Relaxed structures: Si2N2O

In Si2N2O, a fraction x of the Si atoms was replaced by Ge. Every composition used one cell of 10 atoms with 4 of these sites, and the atoms and the lattice relaxed.

Si2N2O (Cmc21), relaxed in MS1 (VASP):
{"group": "Cmc2_1", "cell": {"a": 8.909, "b": 5.516, "c": 4.869}, "sites": [["N", "8b", 0.2194, 0.1235, 0.8441], ["O", "4a", 0, 0.208, 0.4508], ["Si", "8b", 0.1771, 0.1505, 0.4999]]}

Si3GeN4O2 (P1), relaxed in MS1 (VASP):
10
Lattice="4.4957 -2.784 -0.0117 4.5059 2.8005 -0.0016 -0.0072 0.0089 4.932" pbc="T T T"
O 4.437 -1.49 0.218
N 1.907 -0.783 0.776
N 7.115 -0.664 0.776
Si 1.583 -0.861 2.463
Si 7.425 -0.815 2.46
O 4.507 1.703 2.767
N 2.01 0.673 3.149
N 6.98 0.673 3.243
Ge 1.61 0.842 4.921
Si 7.396 0.852 4.916

SiGeN2O (P21), relaxed in MS1 (VASP):
{"group": "P2_1", "cell": {"a": 5.364, "b": 4.983, "c": 5.373, "beta": 116.76}, "sites": [["Ge", "2a", 0.0227, 0.5019, 0.6763], ["N", "2a", 0.0929, 0.8585, 0.6699], ["N", "2a", 0.3488, 0.3404, 0.9194], ["O", "2a", 0.2368, 0.9366, 0.2188], ["Si", "2a", 0.3333, 0.0016, 0.9777]]}

SiGe3N4O2 (P1), relaxed in MS1 (VASP):
10
Lattice="4.6014 -2.8466 0.0136 4.611 2.862 0.0254 0.0213 0.0104 5.0604" pbc="T T T"
O 4.585 -1.429 0.34
N 7.328 -0.755 0.748
N 1.907 -0.743 0.843
Si 1.62 -0.872 2.537
Ge 7.609 -0.868 2.534
O 4.684 1.631 2.923
N 2.011 0.645 3.284
N 7.216 0.756 3.286
Ge 1.63 0.863 5.061
Ge 7.583 0.904 5.066

Ge2N2O (Cmc21), relaxed in MS1 (VASP):
{"group": "Cmc2_1", "cell": {"a": 9.29, "b": 5.783, "c": 5.115}, "sites": [["Ge", "8b", 0.1755, 0.1537, 0.5048], ["N", "8b", 0.2086, 0.1281, 0.854], ["O", "4a", 0, 0.2396, 0.4213]]}
